Relaxed structures: Zr5Sb4

In Zr5Sb4, every Sb atom was replaced by As, Sn or Bi. Each began in the structure of Zr5Sb4, and the atoms and the lattice relaxed within its symmetry.

Zr5As4 (P63/mcm), relaxed in PBEsol (VASP):
{"group": "P6_3/mcm", "cell": {"a": 8.208, "c": 5.653}, "sites": [["As", "2b", 0, 0, 0], ["As", "6g", 0, 0.3932, 0.75], ["Zr", "4d", "1/3", "2/3", 0], ["Zr", "6g", 0, 0.2734, 0.25]]}

Zr5Bi4 (P63/mcm), relaxed in PBEsol (VASP):
{"group": "P6_3/mcm", "cell": {"a": 8.936, "c": 6.031}, "sites": [["Bi", "2b", 0, 0, 0], ["Bi", "6g", 0, 0.3845, 0.75], ["Zr", "4d", "1/3", "2/3", 0], ["Zr", "6g", 0, 0.2854, 0.25]]}

Zr5As4 (P63/mcm), held on the lattice of Zr5Sb4, relaxed in r2SCAN (VASP):
{"group": "P6_3/mcm", "cell": {"a": 8.816, "c": 5.958}, "sites": [["As", "2b", 0, 0, 0], ["As", "6g", 0, 0.3965, 0.75], ["Zr", "4d", "1/3", "2/3", 0], ["Zr", "6g", 0, 0.2738, 0.25]]}

Zr5As4 (P63/mcm), held on the lattice of Zr5Sb4, relaxed in PBEsol (VASP):
{"group": "P6_3/mcm", "cell": {"a": 8.72, "c": 5.899}, "sites": [["As", "2b", 0, 0, 0], ["As", "6g", 0, 0.3968, 0.75], ["Zr", "4d", "1/3", "2/3", 0], ["Zr", "6g", 0, 0.2728, 0.25]]}
